Trigonal InScNBi from first principles

InScNBi was derived from InGaNBi (P3m1; itself made from GaN by substitution) by replacing Ga by Sc.

Structure relaxed by rev-vdW-DF2 in the program VASP.

Computing times, on virtual CPUs of a shared server
Method | k-points | One run
rev-vdW-DF2 (VASP) | 13×13×4 | 1.9 min on 1 CPU
r2SCAN (VASP) | 13×13×4 | 7.1 min on 1 CPU
One run is the wall time to compute the 4-atom cell from scratch, at fixed geometry with those k-points, plus any analysis of its bands, orbitals and charges, which differs between methods.

The density of states is a broadened average over interpolated bands, and can be 20% or more from the value at the Fermi level itself. The Fermi velocity is from interpolated bands, which at times puts it 10 to 20% too low.

The crystal is trigonal (P3m1). Its primitive cell in POSCAR format:
InScNBi
1.0
1.7765 3.077 0
1.7765 -3.077 0
0 0 -8.1418
N Sc In Bi
1 1 1 1
Direct
0.6667 0.3333 0.3633
0.6667 0.3333 0.1165
0 0 0.4523
0 0 0.8178

Property | rev-vdW-DF2
Formation energy (eV/atom) | −0.217
Volume per atom (Å³) | 22.25
Density of states at E_F (states/eV per atom) | 0.43
Highest phonon at Γ (cm⁻¹) | 557
Mean Fermi velocity (10⁵ m/s) | 4.1

It has no band gap in rev-vdW-DF2, and the states at the Fermi level are mainly Sc d and Bi p. Local-orbital LDA in the program SIESTA disagrees on the formation energy, giving −0.398 eV/atom.

At 0 K, rev-vdW-DF2 finds no imaginary vibration at the zone centre.